Trigonal NaLiTiF6 from first principles

This crystal was modelled from Li2TiF6 (P-31m) by replacing 50% of the Li by Na in an ordered pattern.

Method
The geometry is from r2SCAN (our DFT code, 500 eV cutoff) under symmetry constraints. Single-point runs followed with G0W0@HSE06 (VASP). Values from PBEsol (our DFT code) follow a separate relaxation.

Computing times, on virtual CPUs of a shared Intel Xeon server
Method | k-points | One run
r2SCAN (our DFT code) | 6×6×6 | 63 s on 1 CPU
PBEsol (our DFT code) | 6×6×6 | 50 s on 1 CPU
mBEEF (VASP) | 6×6×6 | not given
r2SCAN+D3(BJ)-ATM (our DFT code) | 6×6×6 | 30 s on 1 CPU
HSE06 (Quantum ESPRESSO) | 4×4×3 | not given
DSH (VASP) | 4×4×3 | not given
G0W0@HSE06 (VASP) | 4×4×4 | not given
evGW@r2SCAN (VASP) | 4×4×4 | not given
RPA@r2SCAN (VASP) | n/a | not given
G0W0+BSE (VASP) | 4×4×4 | not given
One run is the wall time to compute the 9-atom cell from scratch, at fixed geometry with those k-points, plus any analysis of its bands, orbitals and charges, which differs between methods. One run of DSH (VASP) leaves out the run for its permittivity. The time of a method with +BSE in its name includes its semilocal bands and screening, but not the run whose gap it borrows. The RPA's time for a cell covers about twenty starts of its program, on the primitive cell and several k-meshes, which count as one run.

The G0W0@HSE06 gap is rough, as its basis and k-mesh aren't fully converged.

Structure
The crystal is trigonal (P312). Its primitive cell in POSCAR format:
NaLiTiF6
1.0
0 4.4151 2.5491
0 -4.4151 2.5491
4.5488 0 0
Na Li F Ti
1 1 6 1
Direct
0.3333 0.6667 0
0.6667 0.3333 0
0.3119 0.0241 0.2609
0.7122 0.0241 0.7391
0.9759 0.2878 0.2609
0.9759 0.6881 0.7391
0.7122 0.6881 0.2609
0.3119 0.2878 0.7391
0 0 0.5

Na has 6 F at 2.22 Å; Li has 6 F at 2.08 Å; Ti has 6 F at 1.88 Å.

Properties
Property | r2SCAN | G0W0@HSE06 | PBEsol
Band gap (eV) | 5.39 | 9.96 | 4.92
Formation energy (eV/atom) | −3.467 | n/a | −3.214
Volume per atom (Å³) | 11.38 | n/a | 11.56
Mean static permittivity | 10.0 | n/a | 12.7
Bulk modulus (GPa) | n/a | n/a | 51
Mean electronic permittivity | 2.30 | n/a | 2.39

In r2SCAN the gap is nearly direct; the valence edge is mainly F p; the conduction edge is mainly Ti d. evGW@r2SCAN tends to overestimate gaps. The self-consistent evGW@r2SCAN in the program VASP gives a band gap of 11.68 eV. Excitons were added by the Bethe-Salpeter equation (G0W0+BSE, in VASP), on PBEsol bands moved rigidly to the gap of G0W0@HSE06. In tests, such excitons' binding energies lay up to 35% above those of published calculations. The ions are held still. In a polar crystal their screening weakens the real binding, at times severalfold if it is well under 1 eV. The equation's k-mesh and limited bands can put its refractive index 5% off, or 10% near the absorption edge. Too narrow a borrowed gap puts the excitons too low by as much, and an index too high. In G0W0+BSE, the lowest direct exciton's binding energy is 3.61 eV, the lowest bright exciton's energy is 7.09 eV and the mean refractive index at 589 nm is 1.51. The binding energy counts from the smallest direct gap, and that exciton is dark or weak.

Stability
At 0 K, r2SCAN finds no imaginary vibration at the zone centre. Its r2SCAN energy of mixing from Li2TiF6 and Na2TiF6 in the P-31m structure is +15 meV/atom. The RPA's numerical error is about 5 meV per atom in a crystal with a clear gap and 15 in one without, or at times three times that, so it doesn't resolve smaller differences. In RPA@r2SCAN (VASP), at the r2SCAN geometry, this crystal's formation energy from the elements is −3.323 eV/atom, and its energy of mixing from Li2TiF6 and Na2TiF6 in the P-31m structure is 19.3 meV/atom.